Relaxed structures: Hf5CN4

Films of Hf5CN4 with (110) faces were cut to different thicknesses. Each has the bulk's composition, and bare surfaces. Indices refer to the conventional cell of the ordered crystal (C2/m). On the cubic axes of the simpler crystal in which C and N aren't told apart, (110) is of the type {321}. The in-plane lattice was held at the bulk's, and all atoms relaxed.

The (110) surface of Hf5CN4 (C2/m), 6.0 Å film, relaxed in r2SCAN:
20
Lattice="5.5722 -0.0006 0 -1.856 6.9563 0 0 0 18.4459" pbc="T T F"
N 1.414 0.584 6.744
Hf 3.244 4.146 6.667
N 4.096 2.283 7.226
Hf 0.548 5.823 7.199
Hf 5.186 0.393 7.586
C 1.464 3.752 7.669
Hf 2.314 1.765 8.244
N -1.361 5.223 8.252
Hf -0.417 3.251 8.848
N 1.424 6.706 8.928
N 0.434 1.244 9.517
Hf 2.276 4.699 9.598
N 3.219 2.727 10.194
Hf -0.455 6.185 10.202
C 0.394 4.197 10.777
Hf 4.101 0.6 10.86
Hf 1.311 2.126 11.247
N 3.334 5.666 11.22
N 2.3 0.409 11.702
Hf 4.186 3.803 11.779

The (110) surface of Hf5CN4 (C2/m), 6.0 Å film, relaxed in PBEsol:
20
Lattice="5.5413 0 0 -1.8449 6.9134 0 0 0 18.4459" pbc="T T F"
N 1.399 0.585 6.741
Hf 3.242 4.114 6.676
N 4.078 2.272 7.222
Hf 0.527 5.782 7.214
Hf 5.154 0.396 7.627
C 1.449 3.729 7.663
Hf 2.299 1.753 8.257
N -1.356 5.196 8.261
Hf -0.421 3.234 8.861
N 1.419 6.664 8.929
N 0.43 1.237 9.517
Hf 2.27 4.668 9.585
N 3.205 2.705 10.185
Hf -0.451 6.148 10.189
Hf 4.081 0.592 10.819
C 0.4 4.172 10.783
Hf 1.322 2.119 11.231
N 3.312 5.63 11.223
N 2.294 0.403 11.705
Hf 4.148 3.787 11.77

The (110) surface of Hf5CN4 (C2/m), 9.1 Å film, relaxed in r2SCAN:
30
Lattice="5.5722 -0.0006 0 -1.856 6.9563 0 0 0 21.4692" pbc="T T F"
N 1.409 0.587 6.728
Hf 3.286 4.149 6.675
Hf 0.542 5.807 7.148
N 4.111 2.28 7.236
Hf 5.158 0.404 7.552
C 1.484 3.771 7.671
Hf 2.288 1.753 8.219
N -1.371 5.216 8.286
Hf -0.39 3.255 8.892
N 1.409 6.715 8.918
N 0.437 1.214 9.49
Hf 2.333 4.717 9.564
N 3.247 2.68 10.126
Hf -0.46 6.169 10.105
Hf 4.179 0.745 10.735
C 0.465 4.223 10.735
N 3.254 5.766 11.343
Hf 1.39 2.278 11.364
Hf 4.169 3.729 11.905
N 2.348 0.277 11.979
N 5.093 1.731 12.551
Hf 1.319 5.192 12.578
N 2.3 3.231 13.183
Hf -1.359 6.694 13.25
C -0.554 4.676 13.798
Hf 3.2 1.086 13.917
N 2.391 6.166 14.233
Hf 0.387 2.639 14.321
N 1.377 0.904 14.741
Hf 3.216 4.297 14.794

The (110) surface of Hf5CN4 (C2/m), 9.1 Å film, relaxed in PBEsol:
30
Lattice="5.5413 0 0 -1.8449 6.9134 0 0 0 21.4692" pbc="T T F"
N 1.393 0.589 6.733
Hf 3.274 4.121 6.688
N 4.091 2.273 7.242
Hf 0.528 5.775 7.178
Hf 5.128 0.401 7.603
C 1.471 3.748 7.672
Hf 2.276 1.744 8.243
N -1.359 5.191 8.292
Hf -0.397 3.238 8.904
N 1.401 6.671 8.924
N 0.437 1.213 9.496
Hf 2.327 4.689 9.568
N 3.229 2.673 10.124
Hf -0.455 6.142 10.114
Hf 4.156 0.741 10.735
C 0.463 4.198 10.735
N 3.238 5.723 11.345
Hf 1.38 2.253 11.356
Hf 4.14 3.706 11.901
N 2.333 0.269 11.973
N 5.065 1.724 12.546
Hf 1.322 5.157 12.565
N 2.284 3.204 13.177
Hf -1.351 6.651 13.226
C -0.546 4.647 13.797
Hf 3.183 1.081 13.866
N 2.376 6.122 14.227
Hf 0.397 2.62 14.291
N 1.377 0.892 14.736
Hf 3.193 4.274 14.781

The (110) surface of Hf5CN4 (C2/m), 12.1 Å film, relaxed in r2SCAN:
40
Lattice="5.5722 -0.0006 0 -1.856 6.9563 0 0 0 24.4925" pbc="T T F"
N 1.404 0.592 6.709
Hf 3.282 4.166 6.669
N 4.105 2.291 7.221
Hf 0.538 5.811 7.165
Hf 5.166 0.421 7.537
C 1.479 3.773 7.668
Hf 2.291 1.764 8.19
N -1.375 5.223 8.266
Hf -0.379 3.262 8.869
N 1.41 6.72 8.897
N 0.434 1.218 9.498
Hf 2.354 4.714 9.557
N 3.24 2.685 10.133
Hf -0.469 6.167 10.093
Hf 4.137 0.744 10.69
C 0.475 4.223 10.733
Hf 1.357 2.268 11.337
N 3.247 5.77 11.359
Hf 4.198 3.749 11.948
N 2.335 0.279 11.965
N 5.093 1.708 12.528
Hf 1.374 5.194 12.545
N 2.326 3.173 13.133
Hf -1.356 6.676 13.155
Hf 3.291 1.243 13.802
C -0.475 4.721 13.759
Hf 0.469 2.777 14.4
N 2.332 6.259 14.36
Hf 3.218 4.229 14.935
N 1.422 0.77 14.994
N 4.163 2.223 15.596
Hf 0.38 5.682 15.624
N 1.376 3.721 16.226
Hf 5.138 0.223 16.303
C 4.094 5.171 16.824
Hf 2.262 1.566 16.955
Hf -0.538 3.133 17.328
N 1.467 6.652 17.272
N 0.453 1.395 17.784
Hf 2.291 4.777 17.823

The (110) surface of Hf5CN4 (C2/m), 12.1 Å film, relaxed in PBEsol:
40
Lattice="5.5413 0 0 -1.8449 6.9134 0 0 0 24.4925" pbc="T T F"
N 1.39 0.594 6.718
Hf 3.274 4.137 6.69
N 4.084 2.286 7.23
Hf 0.523 5.781 7.197
Hf 5.139 0.423 7.596
C 1.467 3.751 7.676
Hf 2.281 1.755 8.225
N -1.363 5.198 8.282
Hf -0.388 3.243 8.894
N 1.4 6.676 8.91
N 0.434 1.218 9.508
Hf 2.343 4.688 9.567
N 3.225 2.68 10.137
Hf -0.465 6.143 10.108
Hf 4.119 0.743 10.701
C 0.475 4.203 10.741
Hf 1.352 2.246 11.339
N 3.233 5.729 11.363
Hf 4.17 3.723 11.948
N 2.321 0.27 11.964
N 5.066 1.705 12.529
Hf 1.373 5.166 12.545
N 2.309 3.16 13.129
Hf -1.351 6.643 13.153
Hf 3.269 1.232 13.791
C -0.474 4.686 13.751
Hf 0.466 2.746 14.385
N 2.318 6.209 14.356
Hf 3.199 4.201 14.925
N 1.412 0.758 14.985
N 4.142 2.213 15.582
Hf 0.389 5.646 15.599
N 1.364 3.691 16.21
Hf 5.107 0.221 16.268
C 4.076 5.138 16.816
Hf 2.249 1.552 16.896
Hf -0.522 3.108 17.296
N 1.458 6.603 17.262
N 0.456 1.381 17.775
Hf 2.269 4.752 17.803
